Monoclinic BaSnHgO2Cl2 from first principles

BaSnHgO2Cl2 was built from Pb2HgO2Cl2 (C2/m) by replacing 50% of the Pb by Sn in an ordered pattern, then replacing Pb by Ba.

The geometry is from PBEsol (our DFT code, 420 eV cutoff) under symmetry constraints. Single-point runs followed with the hybrid HSE06 (our DFT code). Values from the machine-learned potential MACE-MPA-0 follow a separate relaxation.

Computing times, on virtual CPUs of a shared AMD EPYC server
Method | k-points | One run
PBEsol (our DFT code) | 7×7×4 | 54 s on 1 CPU
r2SCAN (our DFT code) | 7×7×4 | 46 s on 1 CPU
mBEEF (VASP) | 7×7×4 | not given
HSE06 (our DFT code) | 4×4×2 | 60 s on 1 CPU
DD-r2SCANH (our DFT code) | 4×4×2 | 86 s on 1 CPU
MACE-MPA-0 | n/a | under 1 s on 1 CPU
One run is the wall time to compute the 7-atom cell from scratch, at fixed geometry with those k-points, plus any analysis of its bands, orbitals and charges, which differs between methods. One run of DD-r2SCANH (our DFT code) leaves out the run for its permittivity.

Spin-orbit coupling is left out of the properties listed below, though the crystal holds Hg.

{"space_group": "Cm (No. 8)", "abc_angstrom": [11.66, 3.99, 7.984], "angles": [90, 122.72, 90], "sites": [["O", "2a", 0.1903, 0, 0.0559], ["O", "2a", 0.8028, 0, 0.9204], ["Cl", "2a", 0.422, 0, 0.6419], ["Cl", "2a", 0.5596, 0, 0.3153], ["Hg", "2a", 0.9959, 0, 0.9858], ["Sn", "2a", 0.1932, 0, 0.792], ["Ba", "2a", 0.8362, 0, 0.2887]]}

At 0 K, PBEsol finds no imaginary vibration at the zone centre.

Property | Method and value
Band gap (eV) | PBEsol gives 2.30, HSE06 gives 3.38
Formation energy (eV/atom) | PBEsol gives −1.602, MACE-MPA-0 gives −1.653
Volume per atom (Å³) | PBEsol gives 22.32, MACE-MPA-0 gives 24.16
Mean static permittivity | PBEsol gives 17.6
Bulk modulus (GPa) | PBEsol gives 33, MACE-MPA-0 gives 29
Harmonic-mean electron mass (m_e) | PBEsol gives 0.973

In PBEsol the gap is indirect; the valence edge is mainly O p and Sn s. The hybrid DD-r2SCANH in our DFT code disagrees on the band gap, giving 4.23 eV.